Trigonal CdZn6Se3Te4 from first principles

The starting structure is that of ZnTe (F-43m), with 1/7 of the Zn replaced by Cd and 3/7 of the Te replaced by Se in one ordered arrangement.

We optimised the atoms and lattice with plane-wave r2SCAN in VASP, keeping the symmetry. For comparison we relaxed it with PBEsol (VASP) and the machine-learned potential PET-MAD-S 1.6.

Computing times, on virtual CPUs of a shared AMD EPYC server
Method | k-points | One run
r2SCAN (VASP) | 7×7×7 | 6 min on 16 CPUs
PBEsol (VASP) | 7×7×7 | 3.3 min on 8 CPUs
PET-MAD-S 1.6 | n/a | under 1 s on 1 CPU
One run is the wall time to compute the 14-atom cell from scratch, at fixed geometry with those k-points, plus any analysis of its bands, orbitals and charges, which differs between methods.

Spin-orbit coupling is left out of the properties listed below, though the crystal holds Te.

data_CdZn6Se3Te4
_symmetry_space_group_name_H-M 'R3m'
_symmetry_Int_Tables_number 160
_cell_length_a 4.228
_cell_length_b 4.228
_cell_length_c 72.864
_cell_angle_alpha 90
_cell_angle_beta 90
_cell_angle_gamma 120
loop_
_atom_site_label
_atom_site_fract_x
_atom_site_fract_y
_atom_site_fract_z
Zn1 0 0 0.6501
Zn2 0 0 0.2119
Zn3 0 0 0.4963
Zn4 0 0 0.7805
Zn5 0 0 0.0702
Zn6 0 0 0.3601
Se1 0 0 0.104
Se2 0 0 0.3938
Se3 0 0 0.6837
Cd1 0 0 0.9321
Te1 0 0 0.9705
Te2 0 0 0.2479
Te3 0 0 0.5324
Te4 0 0 0.8167

At 0 K, PET-MAD-S 1.6 finds no imaginary vibration in a supercell of 56 atoms.

Band gap (eV): r2SCAN gives 0.57, PBEsol gives 0.08
Formation energy (eV/atom): r2SCAN gives −0.639, PBEsol gives −0.468, PET-MAD-S 1.6 gives −0.669
Volume per atom (Å³): r2SCAN gives 26.86, PBEsol gives 26.33, PET-MAD-S 1.6 gives 26.82
Bulk modulus (GPa): PET-MAD-S 1.6 gives 50
Harmonic-mean electron mass (m_e): r2SCAN gives 0.118

In r2SCAN the gap is direct; the valence edge is mainly Te p.